Crystal record: LiPdCu (Imma)

LiPdCu was built from MgAuCu (Imma; itself made from MgCu2 by substitution) by replacing Mg by Li, then replacing Au by Pd.

Quantum ESPRESSO relaxed the cell in PBE, with GBRV 1.5 ultrasoft PBE pseudopotentials, cutoffs of 50 Ry for the orbitals and 400 Ry for the density, and Gaussian smearing of 0.1 eV. A copy was also relaxed with the machine-learned potential SevenNet-0 and LAK (VASP).

Computing times, on virtual CPUs of a shared server
Method | k-points | One run
PBE (Quantum ESPRESSO) | 9×9×9 | 3.3 min on 8 CPUs
LAK (VASP) | 9×9×9 | not given
SevenNet-0 | n/a | under 1 s on 1 CPU
One run is the wall time to compute the 6-atom cell from scratch, at fixed geometry with those k-points, plus any analysis of its bands, orbitals and charges, which differs between methods.

The density of states is a broadened average over interpolated bands, and can be 20% or more from the value at the Fermi level itself.

data_LiPdCu
_symmetry_space_group_name_H-M 'Imma'
_symmetry_Int_Tables_number 74
_cell_length_a 4.86
_cell_length_b 5.364
_cell_length_c 7.073
_cell_angle_alpha 90
_cell_angle_beta 90
_cell_angle_gamma 90
loop_
_atom_site_label
_atom_site_fract_x
_atom_site_fract_y
_atom_site_fract_z
Li1 0 0.25 0.6289
Cu1 0.25 0.25 0.25
Pd1 0 0 0

Formation energy (eV/atom): PBE gives −0.227, SevenNet-0 gives −0.257
Volume per atom (Å³): PBE gives 15.36, SevenNet-0 gives 15.47, LAK gives 15.97
Bulk modulus (GPa): SevenNet-0 gives 101
Density of states at E_F (states/eV per atom): PBE gives 0.34, LAK gives 0.28
Shear modulus (GPa): SevenNet-0 gives 30
Debye temperature from elasticity (K): SevenNet-0 gives 295
Highest phonon at Γ (cm⁻¹): SevenNet-0 gives 339

It has no band gap in PBE. Local-orbital PBEsol in the program SIESTA disagrees on the shear modulus, giving 49 GPa.

At 0 K, local-orbital PBEsol in the program SIESTA finds no imaginary vibration at the zone centre, though SevenNet-0 finds it unstable, with imaginary vibration in a supercell of 48 atoms (down to 27i cm⁻¹).